Relaxed structures: V5CrFe4

In V5CrFe4, every Cr atom was replaced by Mn, Mo or W. Each began in the structure of V5CrFe4, and the atoms and the lattice relaxed within its symmetry.

V5MoFe4 (P4/mmm), spin-polarized, relaxed in rVV10:
{"group": "P4/mmm", "cell": {"a": 2.96, "c": 14.415}, "sites": [["Fe", "2h", 0.5, 0.5, 0.0972], ["Fe", "2h", 0.5, 0.5, 0.2912], ["Mo", "1d", 0.5, 0.5, 0.5], ["V", "1a", 0, 0, 0], ["V", "2g", 0, 0, 0.1943], ["V", "2g", 0, 0, 0.3919]]}

V5WFe4 (P4/mmm), spin-polarized, relaxed in rVV10:
{"group": "P4/mmm", "cell": {"a": 2.963, "c": 14.449}, "sites": [["Fe", "2h", 0.5, 0.5, 0.097], ["Fe", "2h", 0.5, 0.5, 0.2904], ["V", "1a", 0, 0, 0], ["V", "2g", 0, 0, 0.1935], ["V", "2g", 0, 0, 0.3903], ["W", "1d", 0.5, 0.5, 0.5]]}

V5WFe4 (P4/mmm), spin-polarized, relaxed in r2SCAN (doubtful):
{"group": "P4/mmm", "cell": {"a": 2.982, "c": 14.78}, "sites": [["Fe", "2h", 0.5, 0.5, 0.0997], ["Fe", "2h", 0.5, 0.5, 0.297], ["V", "1a", 0, 0, 0], ["V", "2g", 0, 0, 0.198], ["V", "2g", 0, 0, 0.3955], ["W", "1d", 0.5, 0.5, 0.5]]}
